Relaxed structures: Ti3VO8

One point defect at a time was put into Ti3VO8: O vacancy (site 2 of 3); Ti vacancy (site 1 of 2); H interstitial. The perfect cell has 24 atoms. Its lattice was held, and the atoms relaxed.

A neutral O vacancy (site 2 of 3) in Ti3VO8 (Cmmm), 24-atom cell, spin-polarized, relaxed in PBEsol:
{"group": "Imm2", "cell": {"a": 6.49, "b": 11.642, "c": 6.457}, "sites": [["O", "2a", 0, 0, 0.1648], ["O", "2b", 0, 0.5, 0.2017], ["O", "2b", 0, 0.5, 0.7946], ["O", "4d", 0, 0.2515, 0.8066], ["O", "4d", 0, 0.26, 0.2067], ["O", "8e", 0.192, 0.1191, 0.5019], ["O", "8e", 0.2046, 0.376, 0.4984], ["Ti", "4d", 0, 0.1455, 0.0258], ["Ti", "4d", 0, 0.2521, 0.5137], ["Ti", "4d", 0, 0.3834, 0.997], ["V", "2a", 0, 0, 0.4433], ["V", "2b", 0, 0.5, 0.4946]]}

A neutral Ti vacancy (site 1 of 2) in Ti3VO8 (Cmmm), 24-atom cell, spin-polarized, relaxed in PBEsol:
23
Lattice="6.4571 0 0 0 -6.4895 0 -3.2285 3.2448 -5.8209" pbc="T T T"
O -1.327 -0.007 -5.802
O 1.294 -0.016 -5.786
V 0.128 -3.278 -5.695
V 3.097 -0.117 -5.577
O 3.215 1.196 -4.45
O -0.017 -1.996 -4.425
O 3.182 -1.254 -4.383
Ti -0.133 -0.032 -4.371
O -0.007 1.975 -4.446
O -1.301 0.025 -2.927
O 1.253 0.039 -2.935
Ti 3.193 0.165 -2.859
O 1.854 -3.271 -2.812
O 4.563 -3.264 -2.754
Ti -0.024 -3.224 -2.772
Ti 3.155 -3.186 -1.595
O 3.227 -5.174 -1.4
O -0.011 -4.521 -1.376
O -0.013 -1.932 -1.443
O 3.217 -1.244 -1.443
Ti 0.105 -0.015 -1.339
O 1.48 -0.01 -0.2
O 5.037 -0.005 -0.15

A neutral H interstitial in Ti3VO8 (Cmmm), 24-atom cell, spin-polarized, relaxed in PBEsol:
25
Lattice="6.4571 0 0 0 -6.4895 0 -3.2285 3.2448 -5.8209" pbc="T T T"
O -2.006 -3.199 -5.79
O -1.318 -0.075 -5.784
O 1.264 0.03 -5.776
V -0.121 3.218 -5.815
O 1.877 3.177 -5.777
V 3.219 -0.021 -5.684
O -0.085 1.929 -4.373
Ti 3.174 -3.267 -4.311
O -0.006 -1.998 -4.348
O 3.14 -1.313 -4.323
Ti -0.054 -0.077 -4.314
O 3.221 1.251 -4.345
Ti -0.021 -3.34 -2.99
O 1.919 -3.325 -2.862
O 4.484 -3.219 -2.861
O -1.335 -0.06 -2.862
Ti 3.113 -0.043 -2.851
O 1.199 0.054 -2.857
O 3.228 -5.247 -1.397
O -0.095 -4.469 -1.383
Ti 3.266 -3.316 -1.384
O 0.195 -1.922 -1.4
H 1.186 -1.798 -1.408
O 3.044 -1.327 -1.408
Ti -0.169 0.158 -1.391
